Relaxed structures: Rb3KI4

In Rb3KI4, a fraction x of the Rb atoms was replaced by Cs. Every composition used one cell of 8 atoms with 3 of these sites, and the atoms and the lattice relaxed.

Rb3KI4 (Cmmm), relaxed in WC (GPAW):
{"group": "Cmmm", "cell": {"a": 10.25, "b": 14.491, "c": 5.123}, "sites": [["I", "4h", 0.2427, 0.5, 0.5], ["I", "4i", 0, 0.2538, 0], ["K", "2b", 0, 0.5, 0], ["Rb", "2a", 0, 0, 0], ["Rb", "4f", 0.25, 0.25, 0.5]]}

Rb3KI4 (Cmmm), relaxed in r2SCAN+D4 (our DFT code):
{"group": "Cmmm", "cell": {"a": 10.311, "b": 14.575, "c": 5.151}, "sites": [["I", "4h", 0.2423, 0.5, 0.5], ["I", "4i", 0, 0.254, 0], ["K", "2b", 0, 0.5, 0], ["Rb", "2a", 0, 0, 0], ["Rb", "4f", 0.25, 0.25, 0.5]]}

Rb3KI4 (Cmmm), relaxed in SOGGA11-X (VASP):
{"group": "Cmmm", "cell": {"a": 10.335, "b": 14.59, "c": 5.145}, "sites": [["I", "4h", 0.2433, 0.5, 0.5], ["I", "4i", 0, 0.2534, 0], ["K", "2b", 0, 0.5, 0], ["Rb", "2a", 0, 0, 0], ["Rb", "4f", 0.25, 0.25, 0.5]]}

Rb3KI4 (Cmmm), relaxed in LDA (SIESTA):
{"group": "Cmmm", "cell": {"a": 9.887, "b": 13.985, "c": 4.946}, "sites": [["I", "4h", 0.2413, 0.5, 0.5], ["I", "4i", 0, 0.2545, 0], ["K", "2b", 0, 0.5, 0], ["Rb", "2a", 0, 0, 0], ["Rb", "4f", 0.25, 0.25, 0.5]]}

CsRb2KI4 (Cmmm), relaxed in PBEsol (our DFT code):
{"group": "Cmmm", "cell": {"a": 10.352, "b": 14.617, "c": 5.159}, "sites": [["Cs", "2a", 0, 0, 0], ["I", "4h", 0.2337, 0.5, 0.5], ["I", "4i", 0, 0.2582, 0], ["K", "2b", 0, 0.5, 0], ["Rb", "4f", 0.25, 0.25, 0.5]]}

CsRb2KI4 (Cmmm), relaxed in WC (GPAW):
{"group": "Cmmm", "cell": {"a": 10.38, "b": 14.657, "c": 5.174}, "sites": [["Cs", "2a", 0, 0, 0], ["I", "4h", 0.2339, 0.5, 0.5], ["I", "4i", 0, 0.2581, 0], ["K", "2b", 0, 0.5, 0], ["Rb", "4f", 0.25, 0.25, 0.5]]}

CsRb2KI4 (Cmmm), relaxed in r2SCAN+D4 (our DFT code):
{"group": "Cmmm", "cell": {"a": 10.467, "b": 14.758, "c": 5.202}, "sites": [["Cs", "2a", 0, 0, 0], ["I", "4h", 0.2324, 0.5, 0.5], ["I", "4i", 0, 0.2588, 0], ["K", "2b", 0, 0.5, 0], ["Rb", "4f", 0.25, 0.25, 0.5]]}

CsRb2KI4 (Cmmm), relaxed in SOGGA11-X (VASP):
{"group": "Cmmm", "cell": {"a": 10.488, "b": 14.782, "c": 5.204}, "sites": [["Cs", "2a", 0, 0, 0], ["I", "4h", 0.2329, 0.5, 0.5], ["I", "4i", 0, 0.2585, 0], ["K", "2b", 0, 0.5, 0], ["Rb", "4f", 0.25, 0.25, 0.5]]}

CsRb2KI4 (Cmmm), relaxed in HSE06 (VASP):
{"group": "Cmmm", "cell": {"a": 10.569, "b": 14.93, "c": 5.271}, "sites": [["Cs", "2a", 0, 0, 0], ["I", "4h", 0.234, 0.5, 0.5], ["I", "4i", 0, 0.258, 0], ["K", "2b", 0, 0.5, 0], ["Rb", "4f", 0.25, 0.25, 0.5]]}

CsRb2KI4 (Cmmm), relaxed in LDA (SIESTA):
{"group": "Cmmm", "cell": {"a": 9.985, "b": 14.132, "c": 4.997}, "sites": [["Cs", "2a", 0, 0, 0], ["I", "4h", 0.231, 0.5, 0.5], ["I", "4i", 0, 0.2594, 0], ["K", "2b", 0, 0.5, 0], ["Rb", "4f", 0.25, 0.25, 0.5]]}

Cs2RbKI4 (Cmmm), relaxed in PBEsol (our DFT code):
{"group": "Cmmm", "cell": {"a": 10.513, "b": 14.861, "c": 5.256}, "sites": [["Cs", "4f", 0.25, 0.25, 0.5], ["I", "4h", 0.2433, 0.5, 0.5], ["I", "4i", 0, 0.2542, 0], ["K", "2b", 0, 0.5, 0], ["Rb", "2a", 0, 0, 0]]}

Cs2RbKI4 (Cmmm), relaxed in r2SCAN+D4 (our DFT code):
{"group": "Cmmm", "cell": {"a": 10.635, "b": 15.032, "c": 5.315}, "sites": [["Cs", "4f", 0.25, 0.25, 0.5], ["I", "4h", 0.2428, 0.5, 0.5], ["I", "4i", 0, 0.2545, 0], ["K", "2b", 0, 0.5, 0], ["Rb", "2a", 0, 0, 0]]}

Cs2RbKI4 (Cmmm), relaxed in HSE06 (VASP):
{"group": "Cmmm", "cell": {"a": 10.738, "b": 15.185, "c": 5.372}, "sites": [["Cs", "4f", 0.25, 0.25, 0.5], ["I", "4h", 0.2436, 0.5, 0.5], ["I", "4i", 0, 0.2541, 0], ["K", "2b", 0, 0.5, 0], ["Rb", "2a", 0, 0, 0]]}

Cs2RbKI4 (Cmmm), relaxed in LDA (SIESTA):
{"group": "Cmmm", "cell": {"a": 10.151, "b": 14.354, "c": 5.08}, "sites": [["Cs", "4f", 0.25, 0.25, 0.5], ["I", "4h", 0.2419, 0.5, 0.5], ["I", "4i", 0, 0.2551, 0], ["K", "2b", 0, 0.5, 0], ["Rb", "2a", 0, 0, 0]]}

Cs3KI4 (Cmmm), relaxed in WC (GPAW):
{"group": "Cmmm", "cell": {"a": 10.642, "b": 15.031, "c": 5.312}, "sites": [["Cs", "2a", 0, 0, 0], ["Cs", "4f", 0.25, 0.25, 0.5], ["I", "4h", 0.2351, 0.5, 0.5], ["I", "4i", 0, 0.2583, 0], ["K", "2b", 0, 0.5, 0]]}

Cs3KI4 (Cmmm), relaxed in r2SCAN+D4 (our DFT code):
{"group": "Cmmm", "cell": {"a": 10.753, "b": 15.169, "c": 5.353}, "sites": [["Cs", "2a", 0, 0, 0], ["Cs", "4f", 0.25, 0.25, 0.5], ["I", "4h", 0.2332, 0.5, 0.5], ["I", "4i", 0, 0.2594, 0], ["K", "2b", 0, 0.5, 0]]}

Cs3KI4 (Cmmm), relaxed in SOGGA11-X (VASP):
{"group": "Cmmm", "cell": {"a": 10.782, "b": 15.207, "c": 5.364}, "sites": [["Cs", "2a", 0, 0, 0], ["Cs", "4f", 0.25, 0.25, 0.5], ["I", "4h", 0.2346, 0.5, 0.5], ["I", "4i", 0, 0.2585, 0], ["K", "2b", 0, 0.5, 0]]}

Cs3KI4 (Cmmm), relaxed in LDA (SIESTA):
{"group": "Cmmm", "cell": {"a": 10.221, "b": 14.459, "c": 5.118}, "sites": [["Cs", "2a", 0, 0, 0], ["Cs", "4f", 0.25, 0.25, 0.5], ["I", "4h", 0.2316, 0.5, 0.5], ["I", "4i", 0, 0.26, 0], ["K", "2b", 0, 0.5, 0]]}
